Relaxed structures: Ti2NbMoN4

In Ti2NbMoN4, one Mo atom in 4 was replaced by Sb or W. All runs used one cell of 32 atoms, in which the atoms and the lattice relaxed.

Sb substituting for Mo in Ti2NbMoN4 (P-3m1), 1 in 4, relaxed in r2SCAN (VASP):
{"group": "P-3m1", "cell": {"a": 5.828, "c": 11.252}, "sites": [["Mo", "3e", 0, 0.5, 0], ["N", "2d", "1/3", "2/3", 0.128], ["N", "2d", "1/3", "2/3", 0.3722], ["N", "6i", 0.166, 0.3321, 0.6287], ["N", "6i", 0.1762, 0.3525, 0.8627], ["Nb", "1b", 0, 0, 0.5], ["Nb", "3f", 0, 0.5, 0.5], ["Sb", "1a", 0, 0, 0], ["Ti", "2c", 0, 0, 0.2539], ["Ti", "6i", 0.002, 0.501, 0.2477]]}

Sb substituting for Mo in Ti2NbMoN4 (P-3m1), 1 in 4, relaxed in PBEsol (Quantum ESPRESSO):
{"group": "P-3m1", "cell": {"a": 5.781, "c": 11.173}, "sites": [["Mo", "3e", 0, 0.5, 0], ["N", "2d", "1/3", "2/3", 0.1269], ["N", "2d", "1/3", "2/3", 0.3716], ["N", "6i", 0.166, 0.3321, 0.6294], ["N", "6i", 0.1773, 0.3546, 0.8639], ["Nb", "1b", 0, 0, 0.5], ["Nb", "3f", 0, 0.5, 0.5], ["Sb", "1a", 0, 0, 0], ["Ti", "2c", 0, 0, 0.2532], ["Ti", "6i", 0.0012, 0.5006, 0.2479]]}

W substituting for Mo in Ti2NbMoN4 (P-3m1), 1 in 4, relaxed in r2SCAN (VASP):
{"group": "P-3m1", "cell": {"a": 5.774, "c": 11.193}, "sites": [["Mo", "3e", 0, 0.5, 0], ["N", "2d", "1/3", "2/3", 0.1272], ["N", "2d", "1/3", "2/3", 0.3687], ["N", "6i", 0.1653, 0.3307, 0.8737], ["N", "6i", 0.1668, 0.3335, 0.6313], ["Nb", "1b", 0, 0, 0.5], ["Nb", "3f", 0, 0.5, 0.5], ["Ti", "2c", 0, 0, 0.2491], ["Ti", "6i", 0.0004, 0.5002, 0.248], ["W", "1a", 0, 0, 0]]}

W substituting for Mo in Ti2NbMoN4 (P-3m1), 1 in 4, relaxed in PBEsol (Quantum ESPRESSO):
{"group": "P-3m1", "cell": {"a": 5.724, "c": 11.125}, "sites": [["Mo", "3e", 0, 0.5, 0], ["N", "2d", "1/3", "2/3", 0.1267], ["N", "2d", "1/3", "2/3", 0.3684], ["N", "6i", 0.1657, 0.3315, 0.8739], ["N", "6i", 0.1668, 0.3335, 0.6315], ["Nb", "1b", 0, 0, 0.5], ["Nb", "3f", 0, 0.5, 0.5], ["Ti", "2c", 0, 0, 0.249], ["Ti", "6i", 0.0002, 0.5001, 0.248], ["W", "1a", 0, 0, 0]]}
